Relaxed structures: TaNbWMo3

Films of TaNbWMo3 were cut with (001) or (100) faces. Each has the bulk's composition, and bare surfaces. Indices refer to the conventional cell of the ordered crystal (P21/m). The in-plane lattice was held at the bulk's, and all atoms relaxed.

TaNbWMo3 (P21/m), relaxed in PBEsol:
{"group": "P2_1/m", "cell": {"a": 7.11, "b": 3.174, "c": 8.999, "beta": 108.53}, "sites": [["Mo", "2e", 0.1608, 0.25, 0.5434], ["Mo", "2e", 0.166, 0.25, 0.038], ["Mo", "2e", 0.1687, 0.75, 0.7949], ["Nb", "2e", 0.4935, 0.75, 0.6264], ["Ta", "2e", 0.1641, 0.75, 0.2883], ["W", "2e", 0.4995, 0.25, 0.8782]]}

The (001) surface of TaNbWMo3 (P21/m), 8.5 Å film, relaxed in r2SCAN:
12
Lattice="7.1579 0 0 0 3.1951 0 0 0 20.8845" pbc="T T F"
Mo 1.358 0.799 6.651
W 3.245 2.396 7.293
Mo 5.319 0.799 7.94
Ta 0.348 2.396 8.55
Nb 2.565 0.799 9.391
Mo 4.716 2.396 10.067
Mo 6.72 0.799 10.817
Nb 1.713 2.396 11.493
Ta 3.93 0.799 12.335
Mo 6.117 2.396 12.944
W 1.033 0.799 13.591
Mo 2.92 2.396 14.233

The (001) surface of TaNbWMo3 (P21/m), 8.5 Å film, relaxed in PBEsol:
12
Lattice="7.1105 0 0 0 3.1743 0 0 0 20.8845" pbc="T T F"
Mo 1.33 0.794 6.68
W 3.22 2.381 7.31
Mo 5.283 0.794 7.963
Ta 0.341 2.381 8.574
Nb 2.542 0.794 9.395
Mo 4.679 2.381 10.071
Mo 6.681 0.794 10.813
Nb 1.708 2.381 11.489
Ta 3.909 0.794 12.311
Mo 6.077 2.381 12.922
W 1.03 0.794 13.574
Mo 2.92 2.381 14.204

The (100) surface of TaNbWMo3 (P21/m), 13.5 Å film, relaxed in r2SCAN:
24
Lattice="3.1951 0 0 0 9.0579 0 0 0 24.3147" pbc="T T F"
Ta 2.396 2.217 6.484
Mo 0.799 4.58 6.561
Mo 2.396 6.829 6.616
Mo 0.799 9.007 6.572
Nb 2.396 4.541 8.705
Nb 0.799 2.223 8.787
W 0.799 6.826 8.765
W 2.396 9.03 8.762
Ta 0.799 4.541 11.043
Mo 2.396 6.823 11.035
Mo 0.799 9.028 11.016
Mo 2.396 2.221 11.072
Mo 0.799 2.288 13.243
Mo 2.396 4.539 13.299
Mo 0.799 6.744 13.28
Ta 2.396 9.026 13.271
Nb 2.396 2.285 15.527
W 2.396 6.74 15.549
W 0.799 4.536 15.553
Nb 0.799 9.025 15.61
Mo 2.396 4.559 17.743
Mo 0.799 6.737 17.699
Ta 0.799 2.291 17.83
Mo 2.396 8.987 17.754

The (100) surface of TaNbWMo3 (P21/m), 13.5 Å film, relaxed in PBEsol:
24
Lattice="3.1743 0 0 0 8.9993 0 0 0 24.3147" pbc="T T F"
Ta 2.381 2.206 6.519
Mo 0.794 4.544 6.601
Mo 0.794 8.949 6.61
Mo 2.381 6.781 6.655
Nb 2.381 4.507 8.735
Nb 0.794 2.212 8.805
W 0.794 6.777 8.791
W 2.381 8.975 8.784
Mo 2.381 6.776 11.042
Mo 0.794 8.972 11.026
Mo 2.381 2.208 11.075
Ta 0.794 4.508 11.051
Mo 0.794 2.271 13.24
Mo 2.381 4.507 13.289
Mo 0.794 6.702 13.273
Ta 2.381 8.97 13.264
Nb 2.381 2.268 15.509
W 0.794 4.503 15.531
W 2.381 6.702 15.524
Nb 0.794 8.971 15.58
Mo 2.381 4.53 17.704
Mo 0.794 6.698 17.66
Mo 2.381 8.935 17.714
Ta 0.794 2.273 17.796
